Ag6BiSbO8 (P2)

This crystal was modelled from Na6BiSbO8 (P2; itself made from Li3SbO4 by substitution) by replacing Na by Ag.

The geometry is from PBEsol (VASP, 520 eV cutoff) under symmetry constraints. Values from the machine-learned potential MACE-MPA-0 follow a separate relaxation.

Computing times, on virtual CPUs of a shared server
Method | k-points | One run
PBEsol (VASP) | 6×5×7 | 3.3 min on 12 CPUs
MACE-MPA-0 | n/a | under 1 s on 1 CPU
One run is the wall time to compute the 16-atom cell from scratch, at fixed geometry with those k-points, plus any analysis of its bands, orbitals and charges, which differs between methods.

An atom moved by 0.8 Å as the cell relaxed, so its bonds may not be those that it was built with.

{"space_group": "P2 (No. 3)", "abc_angstrom": [5.582, 7.161, 5.746], "angles": [90, 101.67, 90], "sites": [["O", "2e", 0.7081, 0.0838, 0.2001], ["O", "2e", 0.6747, 0.6822, 0.2081], ["O", "2e", 0.1823, 0.3281, 0.217], ["O", "2e", 0.235, 0.897, 0.1975], ["Ag", "1b", 0, 0.368, 0.5], ["Ag", "1d", 0.5, 0.6478, 0.5], ["Ag", "1a", 0, 0.6011, 0], ["Ag", "1c", 0.5, 0.4013, 0], ["Ag", "1d", 0.5, 0.2397, 0.5], ["Ag", "1b", 0, 0.7647, 0.5], ["Sb", "1c", 0.5, 0.8859, 0], ["Bi", "1a", 0, 0.1093, 0]]}

Bi has 6 O at 2.13 to 2.18 Å; Sb has 6 O at 2.01 to 2.04 Å.

Property | Method and value
Formation energy (eV/atom) | PBEsol gives −0.551, MACE-MPA-0 gives −0.668
Volume per atom (Å³) | PBEsol gives 14.06, MACE-MPA-0 gives 15.20

It has no band gap in PBEsol. Local-orbital PBE in the program SIESTA has no result, as its relaxation didn't settle in 14 steps.

At 0 K, MACE-MPA-0 finds it unstable, with imaginary vibration at the zone centre (down to 32i cm⁻¹).